Relaxed structures: Si2GeSn

The amount of Pb in strained Si2GeSn was varied, by putting it in place of one Sn atom (next to 3 Ge and 1 Si) in cells of 32 and 16 atoms. In each cell the atoms and the lattice normal to the strained plane relaxed.

Pb substituting for Sn (next to 3 Ge and 1 Si) in Si2GeSn (Pm), under +1.5% of biaxial strain in the (010) plane ({11-20} on the underlying hexagonal axes), 12.5% Pb, relaxed in PBE:
32
Lattice="4.8877 6.8345 0 2.3861 -6.8346 8.1974 2.3861 -6.8346 -8.1974" pbc="T T T"
Si 6.179 0.904 -6.147
Si 2.398 -6.793 -4.101
Si 4.659 -6.021 -4.107
Sn 4.854 -3.452 -4.109
Ge 7.374 -2.524 -4.108
Ge 5.824 -9.421 -2.084
Sn 6.026 -6.794 -2.054
Si 1.23 -3.457 -2.054
Si 8.468 -3.458 -2.055
Ge 3.491 -2.616 -2.056
Sn 3.651 0.016 -2.054
Si 6.182 0.905 -2.05
Si 4.787 -13.627 0
Si 2.398 -6.794 0
Si 4.66 -6.024 0
Sn 4.853 -3.452 0
Ge 7.372 -2.524 0
Si 2.279 0.766 0
Pb 2.48 3.392 0
Ge 5.05 4.326 0
Ge 5.824 -9.421 2.084
Sn 6.026 -6.794 2.054
Si 1.23 -3.457 2.054
Si 8.468 -3.458 2.055
Ge 3.491 -2.616 2.056
Sn 3.651 0.016 2.054
Si 6.182 0.905 2.05
Si 2.398 -6.793 4.101
Si 4.659 -6.021 4.107
Sn 4.854 -3.452 4.109
Ge 7.374 -2.524 4.108
Si 6.179 0.904 6.147

Pb substituting for Sn (next to 3 Ge and 1 Si) in Si2GeSn (Pm), under +1.5% of biaxial strain in the (010) plane ({11-20} on the underlying hexagonal axes), 25% Pb, relaxed in PBE:
16
Lattice="0 0 -8.2249 2.3861 -6.8346 4.1125 -7.2738 0 -4.1125" pbc="T T T"
Si -4.877 -6.794 -8.225
Sn -1.244 -6.81 -6.167
Ge -3.816 -2.593 -6.143
Si -4.877 -6.796 -4.112
Si -2.607 -6.026 -4.112
Sn -2.433 -3.454 -4.112
Ge 0.099 -2.521 -4.112
Sn -1.244 -6.81 -2.057
Si 1.296 -5.93 -2.054
Si 1.206 -3.452 -2.058
Ge -3.816 -2.593 -2.082
Si -2.609 -6.063 0
Pb -2.404 -3.45 0
Ge 0.154 -2.503 0
Si 1.296 -5.93 2.054
Si 1.206 -3.452 2.058

Pb substituting for Sn (next to 3 Ge and 1 Si) in Si2GeSn (Pm), under +1.5% of biaxial strain in the (010) plane ({11-20} on the underlying hexagonal axes), 25% Pb, relaxed in r2SCAN+rVV10:
16
Lattice="0 0 -8.0699 2.3861 -6.8346 4.035 -7.2738 0 -4.035" pbc="T T T"
Si -4.87 -6.801 -8.07
Si -6.06 -3.443 -6.054
Ge -3.816 -2.586 -6.03
Si -4.87 -6.801 -4.035
Si -2.606 -6.018 -4.035
Sn -2.433 -3.455 -4.035
Ge 0.086 -2.52 -4.035
Sn -1.238 -6.823 -2.02
Si 1.287 -5.929 -2.015
Si -6.06 -3.443 -2.015
Ge -3.816 -2.586 -2.04
Si -2.608 -6.06 0
Pb -2.402 -3.459 0
Ge 0.136 -2.504 0
Sn -1.238 -6.823 2.02
Si 1.287 -5.929 2.015
